Magnetic moments of EuSc2PdSi3 (Pnma)

The starting structure is that of Sc3PtSi3 (Pnma), with the Sc on one of its sites replaced by Eu, and Pt replaced by Pd.

VASP relaxed the atoms and the lattice in PBE+U, with PBE PAW potentials (Si, Sc_sv, Pd, Eu), a 520 eV cutoff, Gaussian smearing of 0.1 eV, U = 6 eV on Eu f and 2×7×3 k-points along the computed cell's own vectors. The spins are collinear and spin–orbit coupling is left out, so no moment has an orbital part. An atom's moment is the part within a sphere round it, so the atoms' moments needn't add up to the cell's. In a test, a search of spin orders like the one below ended with antiparallel spins for three in four known antiferromagnets, and with parallel ones for seven in eight ferromagnets.

Computing times, on virtual CPUs of a shared Intel Xeon server
Method | k-points | Work | Runs | Total CPU time
PBE+U (VASP) | 2×7×3 | 1 cell of 28 atoms, relaxed | 7 | 33 h
A total includes any relaxation, mostly from another method's geometry, and further runs for band edges, spin states, other properties or references, whose cells and meshes can differ.

The PBE+U formation energy is against the pure elements, each relaxed by the same method, and has no fitted corrections. In a test on known compounds, such values lay typically 0.05 eV per atom from measured enthalpies, and over 0.18 in one case of ten. It doesn't show whether the crystal is stable against other compounds.

The crystal is orthorhombic, Pnma (No. 62), with a = 12.240 Å, b = 4.158 Å, c = 10.599 Å. These and the sites are of the conventional cell, and the computed one has 28 atoms.

Element | Site | Position | Spin moment in PBE+U (μB)
Si | 4c | 0.1997, 1/4, 0.9714 | −0.01
Si | 4c | 0.1517, 1/4, 0.7484 | −0.01
Si | 4c | 0.0422, 3/4, 0.3203 | −0.01
Sc | 4c | 0.4035, 1/4, 0.0792 | 0.01
Sc | 4c | 0.2012, 1/4, 0.3277 | 0.00
Pd | 4c | 0.2017, 3/4, 0.0976 | 0.00
Eu | 4c | 0.4874, 1/4, 0.3831 | 6.73

Property | Method and value
Net spin moment of the 28-atom cell | PBE+U gives 28.70 μB
Formation energy | PBE+U gives −0.724 eV/atom
Volume | PBE+U gives 19.27 Å³ per atom

In PBE+U the state given has parallel spins, and no gap or one of under 0.1 eV. Its spins started with sizes of 7 μB on Eu. The crystal was first relaxed from a start with parallel spins, and two other patterns of signs were then tried at that geometry. The first state is the one given. The nearest other had antiparallel spins that cancel, and lay 7 meV per atom of Eu above it. So small a difference leaves the true order open. The relaxation kept the symmetry of the atoms and their starting spins. Any distortions of under 0.02 Å were then averaged out.